Computed properties of TiVC (P21/m)

TiVC was modelled from NbVC (P21/m; itself made from Nb2C by substitution) by replacing Nb by Ti.

How was it computed?
The geometry is from r2SCAN (our DFT code, 500 eV cutoff) under symmetry constraints. Values from the hybrid HSE06 (our DFT code) follow a separate relaxation.

Computing times, on virtual CPUs of a shared AMD EPYC server
Method | k-points | One run
r2SCAN (our DFT code) | 8×12×7 | 74 s on 1 CPU
r2SCAN+SOC (our DFT code) | 8×12×7 | 81 s on 2 CPUs
HSE06 (our DFT code) | 7×10×6 | 57 s on 4 CPUs
One run is the wall time to compute the 6-atom cell from scratch, at fixed geometry with those k-points, plus any analysis of its bands, orbitals and charges, which differs between methods.

The formation energy's elemental references include diamond-cubic C. The plasma energy is the unscreened one, from the bands' slopes on the Fermi surface, which was sampled on a fine grid of its own, and not on the k-mesh. It is not the plasmon's energy, which is shifted by transitions between bands. Among metals that have been measured, Drude fits to optical data mostly come within 10% of such values for simple and noble metals. They are up to about 40% lower for transition metals and their compounds, and lower still for strongly correlated ones. The mean over directions is a root mean square. The product ρλ of resistivity and mean free path follows from the Fermi surface alone, which was sampled on a fine grid of its own, and not on the k-mesh. It assumes one mean free path λ for all electrons, and gives neither ρ nor λ by itself. The smaller it is, the less resistivity a thin film's or wire's surfaces add. As a guide to real films it is rough: among metals that have been measured, fits to resistivity against thickness match it for some, and are larger for most, at times tenfold. The mean over directions is a harmonic one. HSE06 tends to make a metal's bands too wide and its moments too large, so a GGA is often nearer to measurement.

What does the calculation predict?
Property | r2SCAN | HSE06
Formation energy (eV/atom) | −0.644 | −0.663
Volume per atom (Å³) | 11.86 | 11.62
Drude plasma energy (mean over directions), in eV | 3.38 | n/a
Resistivity times mean free path, ρλ (mean over directions), in 10⁻¹⁶ Ω m² | 12.2 | n/a

It has no band gap in r2SCAN, and the states at the Fermi level are mainly V d and Ti d. It has none in HSE06 either. GAM in the program VASP disagrees on the formation energy, giving −0.158 eV/atom.

What is known of its stability?
At 0 K, PBEsol in our DFT code finds it unstable against strain, though HSE06 finds no imaginary vibration at the zone centre.

Where are the atoms?
Monoclinic, P21/m (No. 11), with a = 4.692 Å, b = 2.933 Å, c = 5.177 Å, β = 92.7°
C 2e (0.009, 3/4, 0.740)
V 2e (0.245, 1/4, 0.590)
Ti 2e (0.250, 3/4, 0.098)